Relaxed structures: Ta2W3Ni

In Ta2W3Ni at 8 GPa, every Ta atom was replaced by Al, Zr or Mo. Each began in the structure of Ta2W3Ni, and the atoms and the lattice relaxed at 8 GPa within its symmetry.

Ta2W3Ni (C2), at 8 GPa, relaxed in PBEsol (our DFT code):
{"group": "C2", "cell": {"a": 5.149, "b": 8.26, "c": 4.806, "beta": 116.1}, "sites": [["Ni", "2a", 0, 0.6646, 0], ["Ta", "2b", 0, 0.1694, 0.5], ["Ta", "2b", 0, 0.5123, 0.5], ["W", "2a", 0, 0.3312, 0], ["W", "2a", 0, 0.9886, 0], ["W", "2b", 0, 0.834, 0.5]]}

Ta2W3Ni (C2), at 8 GPa, relaxed in HSEsol (our DFT code):
{"group": "C2", "cell": {"a": 5.191, "b": 8.22, "c": 4.803, "beta": 116.95}, "sites": [["Ni", "2a", 0, 0.6632, 0], ["Ta", "2b", 0, 0.1698, 0.5], ["Ta", "2b", 0, 0.5136, 0.5], ["W", "2a", 0, 0.331, 0], ["W", "2a", 0, 0.9867, 0], ["W", "2b", 0, 0.8358, 0.5]]}

Al2W3Ni (C2), at 8 GPa, relaxed in PBEsol (our DFT code):
{"group": "C2", "cell": {"a": 4.767, "b": 8.141, "c": 4.672, "beta": 112.09}, "sites": [["Al", "2b", 0, 0.1625, 0.5], ["Al", "2b", 0, 0.5007, 0.5], ["Ni", "2a", 0, 0.6693, 0], ["W", "2a", 0, 0, 0], ["W", "2a", 0, 0.3352, 0], ["W", "2b", 0, 0.8323, 0.5]]}

Al2W3Ni (C2), at 8 GPa, relaxed in r2SCAN (VASP):
{"group": "C2", "cell": {"a": 4.784, "b": 8.168, "c": 4.686, "beta": 111.92}, "sites": [["Al", "2b", 0, 0.1626, 0.5], ["Al", "2b", 0, 0.5007, 0.5], ["Ni", "2a", 0, 0.6685, 0], ["W", "2a", 0, 0.0006, 0], ["W", "2a", 0, 0.3352, 0], ["W", "2b", 0, 0.8325, 0.5]]}

Al2W3Ni (C2), at 8 GPa, relaxed in HSE06 (our DFT code):
{"group": "C2", "cell": {"a": 4.802, "b": 8.151, "c": 4.681, "beta": 112.48}, "sites": [["Al", "2b", 0, 0.1618, 0.5], ["Al", "2b", 0, 0.4992, 0.5], ["Ni", "2a", 0, 0.67, 0], ["W", "2a", 0, 0.0004, 0], ["W", "2a", 0, 0.3353, 0], ["W", "2b", 0, 0.8334, 0.5]]}

Al2W3Ni (C2), at 8 GPa, relaxed in HSEsol (our DFT code):
{"group": "C2", "cell": {"a": 4.773, "b": 8.102, "c": 4.657, "beta": 112.51}, "sites": [["Al", "2b", 0, 0.1618, 0.5], ["Al", "2b", 0, 0.4996, 0.5], ["Ni", "2a", 0, 0.6701, 0], ["W", "2a", 0, 0.0003, 0], ["W", "2a", 0, 0.3354, 0], ["W", "2b", 0, 0.8329, 0.5]]}

Zr2W3Ni (C2), at 8 GPa, relaxed in PBEsol (our DFT code) (doubtful: the cells may differ in a second way, such as a distortion that only some of them made, so their differences needn't come from the stated change):
{"group": "C2", "cell": {"a": 5.299, "b": 8.146, "c": 5.204, "beta": 120.6}, "sites": [["Ni", "2a", 0, 0.3753, 0], ["W", "2a", 0, 0.049, 0], ["W", "2a", 0, 0.7019, 0], ["W", "2b", 0, 0.6246, 0.5], ["Zr", "2b", 0, 0.2928, 0.5], ["Zr", "2b", 0, 0.9564, 0.5]]}

Mo2W3Ni (Amm2), at 8 GPa, relaxed in PBEsol (our DFT code) (doubtful: the cells may differ in a second way, such as a distortion that only some of them made, so their differences needn't come from the stated change):
{"group": "Amm2", "cell": {"a": 4.344, "b": 4.388, "c": 9.123}, "sites": [["Mo", "2b", 0.5, 0, 0.1656], ["Mo", "2b", 0.5, 0, 0.4981], ["Ni", "2a", 0, 0, 0.6692], ["W", "2a", 0, 0, 0.0002], ["W", "2a", 0, 0, 0.3344], ["W", "2b", 0.5, 0, 0.8325]]}

Mo2W3Ni (Amm2), at 8 GPa, relaxed in r2SCAN (VASP) (doubtful: the cells may differ in a second way, such as a distortion that only some of them made, so their differences needn't come from the stated change):
{"group": "Amm2", "cell": {"a": 4.372, "b": 4.418, "c": 9.178}, "sites": [["Mo", "2b", 0.5, 0, 0.1656], ["Mo", "2b", 0.5, 0, 0.4981], ["Ni", "2a", 0, 0, 0.6691], ["W", "2a", 0, 0, 0.3348], ["W", "2a", 0, 0, 0.9997], ["W", "2b", 0.5, 0, 0.8326]]}

Mo2W3Ni (Amm2), at 8 GPa, relaxed in HSE06 (our DFT code) (doubtful: the cells may differ in a second way, such as a distortion that only some of them made, so their differences needn't come from the stated change):
{"group": "Amm2", "cell": {"a": 4.36, "b": 4.411, "c": 9.127}, "sites": [["Mo", "2b", 0.5, 0, 0.1652], ["Mo", "2b", 0.5, 0, 0.4984], ["Ni", "2a", 0, 0, 0.6685], ["W", "2a", 0, 0, 0.001], ["W", "2a", 0, 0, 0.3342], ["W", "2b", 0.5, 0, 0.8328]]}

Mo2W3Ni (Amm2), at 8 GPa, relaxed in HSEsol (our DFT code) (doubtful: the cells may differ in a second way, such as a distortion that only some of them made, so their differences needn't come from the stated change):
{"group": "Amm2", "cell": {"a": 4.33, "b": 4.383, "c": 9.081}, "sites": [["Mo", "2b", 0.5, 0, 0.1653], ["Mo", "2b", 0.5, 0, 0.4983], ["Ni", "2a", 0, 0, 0.6685], ["W", "2a", 0, 0, 0.0012], ["W", "2a", 0, 0, 0.3339], ["W", "2b", 0.5, 0, 0.8328]]}
